Ta3NbIr5 (Imm2)

This crystal was derived from Ta4Ir5 (I4/mmm) by replacing 25% of the Ta by Nb in an ordered pattern.

Method
Our DFT code relaxed the cell in r2SCAN, with our DFT code's soft PAW datasets, plane waves to 500 eV, Gaussian smearing of 0.1 eV. A copy was also relaxed with the hybrid HSE06 (our DFT code) and PBEsol (our DFT code).

Computing times, on virtual CPUs of a shared AMD EPYC server
Method | k-points | One run
r2SCAN (our DFT code) | 9×9×9 | 3.6 min on 1 CPU
r2SCAN (VASP) | 9×9×9 | not given
PBEsol (our DFT code) | 9×9×9 | 2.4 min on 1 CPU
TM (VASP) | 9×9×9 | not given
r2SCAN+SOC (our DFT code) | 9×9×9 | 4 min on 4 CPUs
HSE06 (our DFT code) | 9×9×9 | 1.9 min on 16 CPUs
PBEsol+DMFT (w2dynamics) | 10×10×10 | not given
One run is the wall time to compute the 9-atom cell from scratch, at fixed geometry with those k-points, plus any analysis of its bands, orbitals and charges, which differs between methods. DMFT's k-points and times are for primitive cells, which can have fewer atoms, and one run covers its bands and all the iterations of its loop.

HSE06 tends to make a metal's bands too wide and its moments too large, so a GGA is often nearer to measurement. The density of states is a broadened average over interpolated bands, and can be 20% or more from the value at the Fermi level itself.

Structure
data_Ta3NbIr5
_symmetry_space_group_name_H-M 'Imm2'
_symmetry_Int_Tables_number 44
_cell_length_a 3.927
_cell_length_b 8.349
_cell_length_c 8.681
_cell_angle_alpha 90
_cell_angle_beta 90
_cell_angle_gamma 90
loop_
_atom_site_label
_atom_site_fract_x
_atom_site_fract_y
_atom_site_fract_z
Nb1 0 0 0.6921
Ta1 0 0 0.3069
Ta2 0 0.322 0.9998
Ir1 0 0 0.0002
Ir2 0 0.3293 0.6588
Ir3 0 0.3289 0.3418

Stability
At 0 K, the machine-learned potential MACE-MPA-0 finds no imaginary vibration in a supercell of 72 atoms. Its r2SCAN energy of mixing from Ta4Ir5 and Nb4Ir5 in the I4/mmm structure is −4 meV/atom.

Properties
Property | Method and value
Formation energy (eV/atom) | r2SCAN gives −0.619, HSE06 gives −0.730, PBEsol gives −0.553
Volume per atom (Å³) | r2SCAN gives 15.81, HSE06 gives 15.68, PBEsol gives 15.57
Density of states within 0.4 eV of E_F (states/eV per atom) | r2SCAN gives 0.52, HSE06 gives 0.35, PBEsol gives 0.65

It has no band gap in r2SCAN, and the states at the Fermi level are mainly Ir d and Ta d. It has none in HSE06 either. Dynamical mean-field theory (PBEsol+DMFT in w2dynamics; U = 3 eV and J = 0.48 eV on Nb d) describes the paramagnet at 600 K. Such results depend on U and J. The paramagnet is a Fermi liquid. It has a mass enhancement of 1.0 and no large unscreened d moment.